Relaxed structures from a DFT study of Ru on Mo's site in MoSe2 (P63/mmc)

They can include metastable forms and reference structures, such as a clean host or a free molecule. Learned potentials proposed many of the starting structures, and made any amorphous part.

A periodic cell (Mo17RuSe36, charge +1, net moment 1 μB), relaxed in HSE06:
54
Lattice="9.916 0 0 4.958 8.5875 0 0 0 13.0926" pbc="T T T"
Se 4.967 0.968 1.639
Se 3.312 3.814 1.635
Se 6.637 3.818 1.634
Se 9.929 3.874 1.626
Se 4.968 6.649 1.618
Se 8.285 6.695 1.613
Se 11.573 6.699 1.622
Se 1.594 0.961 1.695
Se 8.341 0.964 1.69
Mo 3.303 1.913 3.273
Mo 6.629 1.915 3.273
Ru 9.921 2.065 3.273
Mo 4.97 4.756 3.273
Mo 8.287 4.8 3.273
Mo 11.57 4.792 3.273
Mo 6.613 7.558 3.272
Mo 9.922 7.645 3.273
Mo 13.243 7.571 3.272
Se 1.595 0.96 4.852
Se 4.968 0.968 4.907
Se 8.342 0.963 4.855
Se 3.312 3.814 4.911
Se 6.637 3.817 4.912
Se 9.93 3.874 4.919
Se 4.968 6.648 4.927
Se 8.285 6.694 4.933
Se 11.574 6.699 4.923
Se 3.317 1.912 8.183
Se 6.625 1.911 8.183
Se 9.929 1.914 8.185
Se 4.971 4.773 8.185
Se 8.276 4.777 8.184
Se 11.582 4.777 8.184
Se 6.624 7.64 8.184
Se 9.929 7.64 8.185
Se 13.235 7.639 8.184
Mo 1.669 0.964 9.819
Mo 4.975 0.964 9.819
Mo 8.281 0.963 9.819
Mo 3.322 3.823 9.819
Mo 6.629 3.823 9.818
Mo 9.933 3.826 9.818
Mo 4.975 6.687 9.819
Mo 8.28 6.689 9.819
Mo 11.587 6.689 9.818
Se 3.318 1.912 11.455
Se 6.625 1.912 11.455
Se 9.929 1.915 11.452
Se 4.971 4.773 11.452
Se 8.277 4.776 11.452
Se 11.582 4.776 11.453
Se 6.623 7.639 11.454
Se 9.93 7.639 11.453
Se 13.235 7.638 11.453

A periodic cell (Mo17RuSe36, charge -1, net moment 1 μB), relaxed in HSE06:
54
Lattice="9.916 0 0 4.958 8.5875 0 0 0 13.0926" pbc="T T T"
Se 5.004 0.949 1.592
Se 6.641 3.799 1.65
Se 9.92 3.947 1.586
Se 4.973 6.614 1.624
Se 8.281 6.713 1.625
Se 11.574 6.708 1.615
Se 8.383 0.955 1.722
Se 3.282 3.789 1.661
Se 1.54 1.001 1.753
Mo 3.399 1.842 3.272
Mo 6.619 1.883 3.273
Ru 9.859 2.213 3.272
Mo 4.968 4.732 3.273
Mo 8.292 4.81 3.272
Mo 11.527 4.821 3.273
Mo 6.602 7.537 3.272
Mo 13.24 7.521 3.272
Mo 9.937 7.668 3.273
Se 1.541 1 4.793
Se 8.383 0.954 4.823
Se 3.282 3.789 4.883
Se 6.641 3.799 4.895
Se 4.972 6.614 4.92
Se 8.281 6.712 4.92
Se 11.575 6.708 4.93
Se 5.004 0.949 4.953
Se 9.92 3.947 4.959
Se 3.318 1.909 8.18
Se 6.628 1.909 8.181
Se 9.93 1.913 8.182
Se 4.972 4.769 8.181
Se 8.275 4.774 8.183
Se 11.585 4.774 8.183
Se 6.624 7.638 8.181
Se 9.93 7.636 8.184
Se 13.238 7.637 8.182
Mo 1.669 0.961 9.819
Mo 4.976 0.961 9.819
Mo 8.284 0.961 9.82
Mo 3.324 3.819 9.819
Mo 6.628 3.82 9.819
Mo 9.934 3.824 9.819
Mo 4.977 6.683 9.818
Mo 8.28 6.687 9.819
Mo 11.589 6.686 9.819
Se 3.318 1.909 11.458
Se 6.627 1.909 11.458
Se 9.931 1.912 11.457
Se 4.972 4.769 11.456
Se 8.275 4.774 11.454
Se 11.586 4.774 11.455
Se 6.623 7.637 11.457
Se 9.931 7.636 11.454
Se 13.239 7.635 11.456

A periodic cell (Mo17RuSe36, net moment 2 μB), relaxed in HSE06:
54
Lattice="9.916 0 0 4.958 8.5875 0 0 0 13.0926" pbc="T T T"
Se 4.97 0.941 1.599
Se 3.305 3.81 1.642
Se 6.629 3.808 1.637
Se 9.922 3.867 1.629
Se 4.959 6.657 1.629
Se 8.277 6.691 1.617
Se 11.565 6.688 1.626
Se 1.574 0.997 1.721
Se 8.29 0.953 1.672
Mo 3.37 1.878 3.27
Mo 6.59 1.89 3.27
Ru 9.828 2.037 3.269
Mo 4.973 4.751 3.269
Mo 8.271 4.791 3.27
Mo 11.572 4.793 3.27
Mo 6.622 7.575 3.27
Mo 9.918 7.645 3.27
Mo 13.223 7.583 3.27
Se 1.575 0.997 4.819
Se 4.97 0.94 4.941
Se 8.29 0.952 4.867
Se 3.305 3.809 4.897
Se 6.629 3.808 4.902
Se 9.921 3.867 4.91
Se 4.959 6.657 4.91
Se 8.277 6.69 4.922
Se 11.566 6.688 4.913
Se 3.306 1.905 8.179
Se 6.613 1.906 8.18
Se 9.918 1.907 8.181
Se 4.96 4.768 8.18
Se 8.265 4.769 8.181
Se 11.572 4.769 8.181
Se 6.612 7.633 8.179
Se 9.918 7.632 8.182
Se 13.224 7.632 8.18
Mo 1.657 0.957 9.816
Mo 4.963 0.956 9.816
Mo 8.27 0.956 9.816
Mo 3.311 3.817 9.816
Mo 6.617 3.817 9.816
Mo 9.922 3.818 9.816
Mo 4.965 6.681 9.816
Mo 8.268 6.682 9.816
Mo 11.575 6.681 9.816
Se 3.306 1.905 11.453
Se 6.613 1.905 11.452
Se 9.918 1.907 11.451
Se 4.96 4.768 11.451
Se 8.265 4.769 11.451
Se 11.572 4.768 11.451
Se 6.612 7.633 11.453
Se 9.918 7.631 11.45
Se 13.225 7.631 11.452

A periodic cell (Mo17RuSe36, charge +1, net moment 1 μB), relaxed in DD-RSH-CAM:
54
Lattice="9.916 0 0 4.958 8.5875 0 0 0 13.0926" pbc="T T T"
Se 4.967 0.969 1.639
Se 3.312 3.815 1.634
Se 6.637 3.818 1.633
Se 9.929 3.874 1.625
Se 4.969 6.649 1.617
Se 8.285 6.695 1.612
Se 11.573 6.699 1.622
Se 1.594 0.961 1.694
Se 8.341 0.965 1.69
Mo 3.302 1.913 3.273
Mo 6.629 1.915 3.273
Ru 9.921 2.065 3.273
Mo 4.97 4.756 3.273
Mo 8.287 4.799 3.273
Mo 11.57 4.792 3.273
Mo 6.613 7.558 3.272
Mo 9.922 7.645 3.273
Mo 13.243 7.57 3.272
Se 1.595 0.96 4.853
Se 4.968 0.968 4.908
Se 8.342 0.964 4.856
Se 3.312 3.814 4.912
Se 6.638 3.817 4.913
Se 9.93 3.875 4.92
Se 4.969 6.648 4.928
Se 8.285 6.694 4.933
Se 11.574 6.699 4.924
Se 3.317 1.911 8.182
Se 6.624 1.911 8.182
Se 9.929 1.914 8.184
Se 4.971 4.773 8.184
Se 8.276 4.777 8.183
Se 11.582 4.777 8.183
Se 6.623 7.64 8.183
Se 9.929 7.64 8.184
Se 13.235 7.639 8.183
Mo 1.669 0.964 9.819
Mo 4.975 0.964 9.819
Mo 8.281 0.963 9.819
Mo 3.322 3.824 9.819
Mo 6.629 3.823 9.818
Mo 9.933 3.826 9.818
Mo 4.976 6.688 9.819
Mo 8.28 6.689 9.819
Mo 11.587 6.689 9.818
Se 3.318 1.912 11.455
Se 6.624 1.912 11.455
Se 9.929 1.915 11.453
Se 4.971 4.773 11.452
Se 8.276 4.776 11.453
Se 11.582 4.776 11.453
Se 6.623 7.639 11.454
Se 9.93 7.639 11.454
Se 13.235 7.638 11.454

A periodic cell (Mo17RuSe36, charge -1, net moment 1 μB), relaxed in DD-RSH-CAM:
54
Lattice="9.916 0 0 4.958 8.5875 0 0 0 13.0926" pbc="T T T"
Se 5.005 0.946 1.593
Se 6.635 3.8 1.646
Se 9.921 3.937 1.593
Se 4.971 6.627 1.632
Se 8.289 6.703 1.621
Se 11.57 6.704 1.608
Se 1.547 1.002 1.749
Se 8.376 0.958 1.714
Se 3.282 3.796 1.66
Mo 3.403 1.843 3.273
Mo 6.623 1.891 3.272
Ru 9.854 2.193 3.272
Mo 4.968 4.734 3.273
Mo 8.285 4.798 3.272
Mo 11.528 4.822 3.273
Mo 6.628 7.545 3.273
Mo 13.212 7.535 3.272
Mo 9.94 7.662 3.273
Se 1.548 1.001 4.797
Se 8.376 0.957 4.831
Se 3.282 3.795 4.885
Se 6.636 3.8 4.899
Se 4.971 6.627 4.913
Se 8.29 6.702 4.924
Se 11.571 6.703 4.937
Se 5.006 0.946 4.951
Se 9.922 3.936 4.953
Se 3.317 1.909 8.179
Se 6.627 1.909 8.18
Se 9.93 1.913 8.182
Se 4.972 4.77 8.181
Se 8.275 4.774 8.182
Se 11.585 4.774 8.182
Se 6.624 7.638 8.18
Se 9.93 7.636 8.183
Se 13.237 7.637 8.181
Mo 1.67 0.961 9.819
Mo 4.976 0.961 9.819
Mo 8.284 0.961 9.82
Mo 3.324 3.821 9.819
Mo 6.629 3.821 9.819
Mo 9.934 3.825 9.819
Mo 4.977 6.684 9.818
Mo 8.28 6.687 9.819
Mo 11.589 6.686 9.819
Se 3.318 1.909 11.458
Se 6.627 1.909 11.458
Se 9.931 1.912 11.457
Se 4.972 4.77 11.457
Se 8.276 4.774 11.455
Se 11.586 4.774 11.456
Se 6.624 7.638 11.458
Se 9.931 7.636 11.455
Se 13.238 7.635 11.457

A periodic cell (Mo17RuSe36, net moment 2 μB), relaxed in DD-RSH-CAM:
54
Lattice="9.916 0 0 4.958 8.5875 0 0 0 13.0926" pbc="T T T"
Se 4.971 0.941 1.599
Se 3.305 3.811 1.641
Se 6.629 3.809 1.635
Se 9.922 3.865 1.632
Se 4.958 6.658 1.629
Se 8.279 6.691 1.615
Se 11.564 6.689 1.624
Se 1.574 0.998 1.72
Se 8.287 0.951 1.67
Mo 3.37 1.878 3.27
Mo 6.592 1.892 3.27
Ru 9.826 2.029 3.269
Mo 4.974 4.752 3.269
Mo 8.271 4.792 3.269
Mo 11.573 4.796 3.27
Mo 6.625 7.576 3.27
Mo 9.919 7.644 3.27
Mo 13.221 7.583 3.27
Se 1.574 0.997 4.82
Se 4.971 0.941 4.941
Se 8.288 0.95 4.87
Se 3.305 3.811 4.899
Se 6.629 3.809 4.904
Se 9.922 3.864 4.906
Se 4.959 6.657 4.91
Se 8.279 6.69 4.925
Se 11.565 6.688 4.916
Se 3.306 1.905 8.178
Se 6.613 1.905 8.179
Se 9.918 1.907 8.18
Se 4.96 4.768 8.18
Se 8.265 4.769 8.18
Se 11.571 4.769 8.18
Se 6.612 7.633 8.178
Se 9.918 7.632 8.181
Se 13.224 7.632 8.179
Mo 1.658 0.957 9.816
Mo 4.963 0.957 9.816
Mo 8.27 0.957 9.816
Mo 3.312 3.817 9.816
Mo 6.617 3.818 9.816
Mo 9.922 3.819 9.816
Mo 4.965 6.681 9.816
Mo 8.268 6.682 9.816
Mo 11.576 6.681 9.816
Se 3.306 1.905 11.454
Se 6.613 1.905 11.453
Se 9.918 1.907 11.452
Se 4.96 4.768 11.452
Se 8.265 4.769 11.452
Se 11.572 4.768 11.452
Se 6.612 7.633 11.453
Se 9.918 7.631 11.451
Se 13.224 7.631 11.452

A periodic cell (Mo17RuSe36, charge +2), relaxed in HSE06:
54
Lattice="9.916 0 0 4.958 8.5875 0 0 0 13.0926" pbc="T T T"
Se 1.627 0.96 1.65
Se 4.958 0.952 1.623
Se 8.293 0.969 1.648
Se 3.305 3.817 1.61
Se 6.611 3.817 1.61
Se 9.91 3.799 1.648
Se 4.958 6.678 1.61
Se 8.267 6.682 1.601
Se 11.567 6.681 1.618
Mo 3.299 1.91 3.259
Mo 6.612 1.91 3.259
Ru 9.915 1.909 3.267
Mo 4.954 4.765 3.255
Mo 8.248 4.778 3.259
Mo 11.571 4.765 3.257
Mo 6.61 7.615 3.258
Mo 9.91 7.628 3.258
Mo 13.224 7.628 3.258
Se 1.639 0.955 4.875
Se 4.957 0.951 4.895
Se 8.282 0.962 4.877
Se 3.308 3.818 4.901
Se 6.607 3.818 4.904
Se 9.913 3.802 4.871
Se 4.959 6.67 4.903
Se 8.268 6.681 4.915
Se 11.566 6.679 4.899
Se 3.306 1.907 8.172
Se 6.61 1.906 8.172
Se 9.917 1.907 8.172
Se 4.958 4.771 8.176
Se 8.264 4.771 8.171
Se 11.57 4.771 8.171
Se 6.612 7.633 8.172
Se 9.916 7.632 8.173
Se 13.222 7.632 8.171
Mo 1.658 0.957 9.806
Mo 4.963 0.957 9.806
Mo 8.267 0.957 9.804
Mo 3.309 3.82 9.806
Mo 6.617 3.819 9.805
Mo 9.921 3.821 9.802
Mo 4.962 6.685 9.806
Mo 8.268 6.682 9.805
Mo 11.573 6.683 9.805
Se 3.305 1.906 11.438
Se 6.612 1.906 11.438
Se 9.916 1.909 11.433
Se 4.959 4.769 11.435
Se 8.267 4.769 11.437
Se 11.566 4.77 11.437
Se 6.612 7.635 11.438
Se 9.916 7.632 11.437
Se 13.219 7.635 11.437

A periodic cell (Mo17RuSe36, charge +1, atomic moments summing to 0.9 μB), relaxed in HSE06:
54
Lattice="9.916 0 0 4.958 8.5875 0 0 0 13.0926" pbc="T T T"
Se 4.967 0.968 1.641
Se 3.312 3.814 1.637
Se 6.637 3.818 1.635
Se 9.929 3.874 1.627
Se 4.969 6.649 1.619
Se 8.285 6.695 1.615
Se 11.573 6.699 1.624
Se 1.594 0.961 1.696
Se 8.341 0.964 1.692
Mo 3.303 1.913 3.273
Mo 6.63 1.915 3.273
Ru 9.921 2.065 3.273
Mo 4.97 4.756 3.273
Mo 8.287 4.8 3.273
Mo 11.57 4.792 3.273
Mo 6.613 7.559 3.272
Mo 9.922 7.645 3.273
Mo 13.243 7.571 3.272
Se 1.595 0.96 4.85
Se 4.968 0.968 4.905
Se 8.342 0.963 4.854
Se 3.312 3.814 4.909
Se 6.638 3.817 4.911
Se 9.93 3.874 4.918
Se 4.969 6.648 4.925
Se 8.285 6.694 4.931
Se 11.574 6.699 4.921
Se 3.317 1.911 8.184
Se 6.625 1.911 8.184
Se 9.929 1.914 8.187
Se 4.971 4.773 8.187
Se 8.276 4.777 8.185
Se 11.582 4.777 8.185
Se 6.623 7.64 8.185
Se 9.929 7.64 8.186
Se 13.235 7.639 8.185
Mo 1.669 0.964 9.819
Mo 4.975 0.964 9.819
Mo 8.281 0.963 9.819
Mo 3.322 3.823 9.819
Mo 6.629 3.823 9.818
Mo 9.933 3.826 9.818
Mo 4.975 6.687 9.819
Mo 8.28 6.689 9.819
Mo 11.586 6.689 9.818
Se 3.318 1.912 11.453
Se 6.625 1.912 11.453
Se 9.929 1.915 11.451
Se 4.971 4.773 11.45
Se 8.276 4.776 11.451
Se 11.582 4.776 11.451
Se 6.623 7.639 11.452
Se 9.93 7.639 11.451
Se 13.235 7.638 11.452

A periodic cell (Mo17RuSe36), relaxed in HSE06:
54
Lattice="9.916 0 0 4.958 8.5875 0 0 0 13.0926" pbc="T T T"
Se 4.966 0.981 1.641
Se 3.292 3.799 1.648
Se 6.657 3.802 1.649
Se 9.933 3.941 1.593
Se 4.969 6.598 1.616
Se 8.28 6.71 1.62
Se 11.574 6.72 1.62
Se 1.534 0.956 1.731
Se 8.403 0.956 1.73
Mo 3.29 1.895 3.273
Mo 6.641 1.898 3.273
Ru 9.923 2.209 3.273
Mo 4.969 4.728 3.273
Mo 8.318 4.818 3.273
Mo 11.545 4.817 3.273
Mo 6.582 7.507 3.272
Mo 13.265 7.515 3.272
Mo 9.921 7.667 3.273
Se 1.535 0.955 4.815
Se 8.403 0.954 4.815
Se 4.967 0.98 4.905
Se 3.291 3.799 4.898
Se 6.658 3.801 4.897
Se 4.968 6.598 4.928
Se 8.28 6.71 4.926
Se 11.576 6.72 4.925
Se 9.934 3.942 4.952
Se 3.316 1.909 8.182
Se 6.626 1.908 8.183
Se 9.929 1.912 8.185
Se 4.971 4.768 8.185
Se 8.275 4.774 8.186
Se 11.583 4.775 8.186
Se 6.623 7.637 8.184
Se 9.929 7.638 8.186
Se 13.237 7.637 8.184
Mo 1.668 0.961 9.819
Mo 4.974 0.962 9.818
Mo 8.282 0.961 9.819
Mo 3.322 3.819 9.818
Mo 6.628 3.819 9.819
Mo 9.933 3.824 9.819
Mo 4.975 6.683 9.818
Mo 8.279 6.687 9.819
Mo 11.587 6.687 9.818
Se 3.317 1.909 11.455
Se 6.625 1.908 11.455
Se 9.929 1.913 11.453
Se 4.971 4.768 11.452
Se 8.275 4.774 11.45
Se 11.584 4.775 11.451
Se 6.622 7.636 11.453
Se 9.93 7.638 11.452
Se 13.237 7.635 11.453

A periodic cell (Mo17RuSe36, charge -1, atomic moments summing to 0.9 μB), relaxed in HSE06:
54
Lattice="9.916 0 0 4.958 8.5875 0 0 0 13.0926" pbc="T T T"
Se 5.001 0.943 1.591
Se 9.923 3.964 1.592
Se 4.972 6.601 1.625
Se 8.272 6.72 1.637
Se 11.587 6.717 1.621
Se 8.387 0.955 1.72
Se 3.276 3.784 1.666
Se 6.644 3.791 1.653
Se 1.531 1.004 1.755
Mo 3.404 1.832 3.273
Mo 6.618 1.876 3.272
Ru 9.852 2.224 3.272
Mo 4.969 4.722 3.273
Mo 8.287 4.813 3.273
Mo 11.533 4.832 3.272
Mo 6.573 7.536 3.272
Mo 13.268 7.521 3.272
Mo 9.941 7.668 3.273
Se 1.532 1.004 4.79
Se 8.387 0.954 4.825
Se 3.277 3.784 4.879
Se 6.645 3.79 4.892
Se 4.973 6.602 4.92
Se 8.272 6.719 4.908
Se 11.588 6.716 4.924
Se 5.004 0.944 4.953
Se 9.924 3.964 4.955
Se 3.317 1.909 8.182
Se 6.628 1.909 8.183
Se 9.93 1.913 8.184
Se 4.972 4.769 8.184
Se 8.275 4.774 8.185
Se 11.585 4.774 8.184
Se 6.624 7.638 8.182
Se 9.93 7.635 8.186
Se 13.237 7.636 8.184
Mo 1.669 0.96 9.819
Mo 4.977 0.96 9.819
Mo 8.283 0.96 9.82
Mo 3.323 3.82 9.818
Mo 6.629 3.82 9.819
Mo 9.934 3.824 9.819
Mo 4.978 6.683 9.819
Mo 8.279 6.686 9.819
Mo 11.589 6.685 9.819
Se 3.318 1.909 11.455
Se 6.628 1.908 11.455
Se 9.931 1.913 11.453
Se 4.971 4.769 11.453
Se 8.276 4.774 11.453
Se 11.586 4.774 11.454
Se 6.624 7.638 11.456
Se 9.931 7.635 11.451
Se 13.239 7.635 11.455

A periodic cell (Mo17RuSe36, charge -2), relaxed in HSE06:
54
Lattice="9.916 0 0 4.958 8.5875 0 0 0 13.0926" pbc="T T T"
Se 11.553 6.709 1.537
Se 1.758 0.888 1.579
Se 4.976 0.939 1.629
Se 6.558 3.855 1.615
Se 8.28 6.675 1.626
Se 8.32 1.028 1.738
Se 3.257 3.822 1.661
Se 4.946 6.705 1.654
Se 9.906 3.716 1.755
Ru 10.153 1.728 3.271
Mo 3.311 1.871 3.269
Mo 6.525 1.992 3.269
Mo 4.931 4.782 3.271
Mo 8.161 4.803 3.269
Mo 11.567 4.929 3.27
Mo 6.645 7.635 3.271
Mo 9.959 7.599 3.268
Mo 13.137 7.582 3.268
Se 8.32 1.028 4.801
Se 9.91 3.717 4.783
Se 4.977 0.938 4.908
Se 3.255 3.823 4.88
Se 6.562 3.855 4.924
Se 4.942 6.706 4.889
Se 8.283 6.676 4.91
Se 1.765 0.89 4.964
Se 11.562 6.717 4.998
Se 3.302 1.914 8.182
Se 6.607 1.913 8.178
Se 9.914 1.914 8.173
Se 4.953 4.777 8.176
Se 8.255 4.771 8.18
Se 11.56 4.773 8.173
Se 6.605 7.632 8.181
Se 9.913 7.638 8.179
Se 13.216 7.64 8.177
Mo 1.65 0.958 9.814
Mo 4.964 0.961 9.818
Mo 8.264 0.968 9.815
Mo 3.301 3.832 9.815
Mo 6.606 3.82 9.817
Mo 9.916 3.822 9.816
Mo 4.957 6.685 9.817
Mo 8.263 6.684 9.817
Mo 11.567 6.679 9.815
Se 3.301 1.915 11.448
Se 6.612 1.913 11.457
Se 9.915 1.911 11.454
Se 4.952 4.777 11.456
Se 8.258 4.772 11.455
Se 11.562 4.775 11.458
Se 6.607 7.637 11.453
Se 9.917 7.635 11.454
Se 13.215 7.641 11.453

A periodic cell (Mo17RuSe36, atomic moments summing to 1.9 μB), relaxed in HSE06:
54
Lattice="9.916 0 0 4.958 8.5875 0 0 0 13.0926" pbc="T T T"
Se 4.969 0.941 1.603
Se 3.305 3.81 1.642
Se 6.629 3.809 1.638
Se 9.921 3.868 1.631
Se 4.96 6.657 1.63
Se 8.277 6.691 1.618
Se 11.565 6.688 1.627
Se 1.577 0.996 1.72
Se 8.287 0.951 1.672
Mo 3.367 1.881 3.269
Mo 6.592 1.891 3.269
Ru 9.83 2.033 3.268
Mo 4.973 4.751 3.269
Mo 8.271 4.793 3.269
Mo 11.573 4.794 3.269
Mo 6.622 7.576 3.269
Mo 9.918 7.644 3.269
Mo 13.223 7.583 3.269
Se 1.577 0.995 4.819
Se 4.969 0.941 4.935
Se 8.288 0.95 4.866
Se 3.305 3.81 4.895
Se 6.63 3.808 4.9
Se 9.921 3.868 4.906
Se 4.96 6.657 4.907
Se 8.277 6.69 4.92
Se 11.566 6.687 4.911
Se 3.305 1.905 8.182
Se 6.613 1.906 8.182
Se 9.917 1.907 8.183
Se 4.96 4.768 8.183
Se 8.264 4.769 8.183
Se 11.571 4.769 8.183
Se 6.612 7.633 8.182
Se 9.918 7.632 8.184
Se 13.224 7.632 8.183
Mo 1.657 0.956 9.817
Mo 4.963 0.956 9.817
Mo 8.27 0.956 9.817
Mo 3.311 3.817 9.817
Mo 6.616 3.817 9.817
Mo 9.921 3.818 9.817
Mo 4.964 6.681 9.817
Mo 8.268 6.682 9.817
Mo 11.575 6.681 9.817
Se 9.918 7.631 11.45
Se 3.306 1.905 11.452
Se 6.613 1.905 11.451
Se 9.918 1.907 11.451
Se 4.96 4.768 11.45
Se 8.265 4.769 11.45
Se 11.572 4.768 11.451
Se 6.612 7.633 11.452
Se 13.224 7.631 11.451

A periodic cell (Mo17RuSe36, charge +2), relaxed in DD-RSH-CAM:
54
Lattice="9.916 0 0 4.958 8.5875 0 0 0 13.0926" pbc="T T T"
Se 4.958 0.952 1.626
Se 3.305 3.817 1.613
Se 6.611 3.817 1.614
Se 4.958 6.678 1.614
Se 8.267 6.682 1.605
Se 11.567 6.682 1.622
Se 1.627 0.96 1.653
Se 8.293 0.969 1.651
Se 9.91 3.8 1.652
Mo 3.299 1.91 3.259
Mo 6.612 1.91 3.259
Ru 9.915 1.909 3.267
Mo 4.954 4.765 3.255
Mo 8.248 4.778 3.259
Mo 11.571 4.765 3.257
Mo 6.61 7.615 3.258
Mo 9.91 7.628 3.258
Mo 13.224 7.628 3.258
Se 1.64 0.955 4.872
Se 4.957 0.951 4.892
Se 8.283 0.963 4.873
Se 3.309 3.818 4.898
Se 6.607 3.818 4.9
Se 9.913 3.803 4.868
Se 4.96 6.671 4.899
Se 8.268 6.681 4.911
Se 11.566 6.679 4.895
Se 3.306 1.907 8.176
Se 6.61 1.906 8.175
Se 9.917 1.907 8.176
Se 4.958 4.771 8.18
Se 8.263 4.771 8.175
Se 11.57 4.771 8.175
Se 6.612 7.633 8.176
Se 9.915 7.632 8.176
Se 13.221 7.632 8.175
Mo 1.658 0.958 9.806
Mo 4.963 0.957 9.806
Mo 8.267 0.958 9.804
Mo 3.309 3.82 9.806
Mo 6.618 3.819 9.805
Mo 9.921 3.821 9.802
Mo 4.963 6.686 9.806
Mo 8.268 6.683 9.805
Mo 11.573 6.683 9.805
Se 3.305 1.906 11.435
Se 6.612 1.906 11.434
Se 9.916 1.909 11.43
Se 4.959 4.769 11.432
Se 8.267 4.769 11.434
Se 11.566 4.77 11.434
Se 6.612 7.634 11.435
Se 9.916 7.632 11.433
Se 13.219 7.635 11.434

A periodic cell (Mo17RuSe36, charge +1, atomic moments summing to 1 μB), relaxed in DD-RSH-CAM:
54
Lattice="9.916 0 0 4.958 8.5875 0 0 0 13.0926" pbc="T T T"
Se 4.967 0.969 1.644
Se 3.312 3.815 1.64
Se 6.637 3.818 1.639
Se 9.929 3.874 1.631
Se 4.969 6.649 1.623
Se 8.285 6.695 1.618
Se 11.573 6.699 1.627
Se 1.594 0.961 1.7
Se 8.342 0.965 1.695
Mo 3.303 1.913 3.273
Mo 6.63 1.915 3.273
Ru 9.921 2.065 3.273
Mo 4.97 4.756 3.273
Mo 8.287 4.8 3.273
Mo 11.57 4.792 3.273
Mo 6.613 7.558 3.272
Mo 9.922 7.645 3.273
Mo 13.243 7.571 3.272
Se 1.595 0.96 4.847
Se 8.342 0.964 4.85
Se 4.968 0.968 4.902
Se 3.312 3.814 4.906
Se 6.638 3.817 4.907
Se 9.93 3.875 4.914
Se 4.969 6.649 4.922
Se 8.285 6.694 4.928
Se 11.574 6.699 4.918
Se 3.317 1.911 8.188
Se 6.624 1.911 8.188
Se 9.929 1.914 8.19
Se 4.971 4.773 8.19
Se 8.276 4.776 8.189
Se 11.582 4.777 8.189
Se 6.623 7.64 8.189
Se 9.929 7.639 8.19
Se 13.235 7.639 8.189
Mo 1.669 0.964 9.819
Mo 4.975 0.964 9.819
Mo 8.281 0.963 9.819
Mo 3.322 3.823 9.819
Mo 6.629 3.823 9.818
Mo 9.933 3.826 9.818
Mo 4.975 6.688 9.819
Mo 8.28 6.689 9.819
Mo 11.586 6.689 9.818
Se 3.318 1.912 11.45
Se 6.624 1.912 11.45
Se 9.929 1.915 11.447
Se 4.971 4.773 11.447
Se 8.276 4.776 11.447
Se 11.582 4.776 11.448
Se 6.623 7.639 11.449
Se 9.93 7.639 11.448
Se 13.235 7.638 11.448

A periodic cell (Mo17RuSe36), relaxed in DD-RSH-CAM:
54
Lattice="9.916 0 0 4.958 8.5875 0 0 0 13.0926" pbc="T T T"
Se 4.966 0.981 1.646
Se 9.934 3.939 1.601
Se 4.969 6.599 1.62
Se 8.281 6.709 1.623
Se 11.574 6.719 1.623
Se 1.535 0.956 1.735
Se 8.402 0.955 1.734
Se 3.292 3.8 1.651
Se 6.657 3.802 1.652
Mo 3.29 1.897 3.273
Mo 6.641 1.9 3.273
Ru 9.923 2.203 3.273
Mo 4.969 4.728 3.273
Mo 8.317 4.817 3.273
Mo 11.547 4.816 3.273
Mo 6.584 7.509 3.272
Mo 13.263 7.516 3.272
Mo 9.921 7.666 3.273
Se 1.536 0.955 4.812
Se 8.402 0.954 4.812
Se 4.966 0.98 4.9
Se 3.292 3.799 4.895
Se 6.658 3.802 4.894
Se 9.934 3.94 4.945
Se 4.968 6.599 4.924
Se 8.281 6.709 4.922
Se 11.575 6.719 4.921
Se 3.316 1.909 8.186
Se 6.625 1.908 8.187
Se 9.928 1.912 8.188
Se 4.971 4.768 8.189
Se 8.274 4.774 8.19
Se 11.583 4.775 8.189
Se 6.622 7.637 8.188
Se 9.929 7.638 8.19
Se 13.236 7.636 8.188
Mo 1.668 0.962 9.819
Mo 4.974 0.962 9.818
Mo 8.282 0.961 9.819
Mo 3.322 3.82 9.819
Mo 6.628 3.819 9.819
Mo 9.933 3.824 9.819
Mo 4.976 6.683 9.819
Mo 8.28 6.687 9.819
Mo 11.587 6.687 9.818
Se 9.929 1.912 11.449
Se 4.971 4.768 11.448
Se 8.275 4.774 11.447
Se 11.583 4.775 11.447
Se 6.622 7.637 11.449
Se 9.93 7.638 11.448
Se 13.237 7.635 11.449
Se 3.317 1.909 11.451
Se 6.625 1.908 11.451

A periodic cell (Mo17RuSe36, charge -1, atomic moments summing to 0.9 μB), relaxed in DD-RSH-CAM:
54
Lattice="9.916 0 0 4.958 8.5875 0 0 0 13.0926" pbc="T T T"
Se 5.002 0.948 1.602
Se 9.922 3.941 1.598
Se 4.971 6.624 1.636
Se 8.288 6.705 1.627
Se 11.571 6.705 1.616
Se 8.376 0.957 1.72
Se 3.283 3.795 1.665
Se 6.638 3.801 1.653
Se 1.547 0.998 1.752
Mo 3.397 1.846 3.273
Mo 6.622 1.89 3.272
Ru 9.86 2.192 3.272
Mo 4.968 4.733 3.273
Mo 8.287 4.803 3.272
Mo 11.531 4.821 3.273
Mo 6.623 7.542 3.273
Mo 13.218 7.533 3.272
Mo 9.939 7.662 3.273
Se 1.548 0.997 4.794
Se 8.376 0.956 4.825
Se 5.003 0.948 4.943
Se 3.283 3.795 4.88
Se 6.638 3.801 4.892
Se 9.923 3.941 4.947
Se 4.971 6.624 4.909
Se 8.289 6.704 4.918
Se 11.572 6.704 4.929
Se 3.317 1.909 8.185
Se 6.627 1.909 8.186
Se 9.93 1.913 8.187
Se 4.972 4.77 8.187
Se 8.275 4.774 8.188
Se 11.585 4.774 8.187
Se 6.624 7.638 8.186
Se 9.93 7.636 8.189
Se 13.237 7.637 8.187
Mo 1.67 0.961 9.819
Mo 4.976 0.961 9.819
Mo 8.283 0.961 9.819
Mo 3.323 3.82 9.818
Mo 6.628 3.821 9.819
Mo 9.934 3.824 9.819
Mo 4.977 6.683 9.818
Mo 8.279 6.686 9.819
Mo 11.589 6.686 9.819
Se 8.275 4.774 11.449
Se 11.586 4.774 11.45
Se 9.931 7.636 11.449
Se 3.318 1.909 11.452
Se 6.627 1.909 11.452
Se 9.931 1.912 11.451
Se 4.971 4.77 11.451
Se 6.624 7.638 11.452
Se 13.238 7.635 11.451
